Relaxed structures: Sn

In pure Sn, every Sn atom was replaced by C or Si. Each began in the structure of Sn, and the atoms and the lattice relaxed within its symmetry.

Sn (Fd-3m), relaxed in PBE (SIESTA):
{"group": "Fd-3m", "origin": 2, "cell": {"a": 6.683}, "sites": [["Sn", "8b", 0.125, 0.125, 0.625]]}

C (Fd-3m), relaxed in PBE (SIESTA):
{"group": "Fd-3m", "origin": 2, "cell": {"a": 3.591}, "sites": [["C", "8b", 0.125, 0.125, 0.625]]}

Si (Fd-3m), relaxed in PBE (SIESTA):
{"group": "Fd-3m", "origin": 2, "cell": {"a": 5.492}, "sites": [["Si", "8b", 0.125, 0.125, 0.625]]}
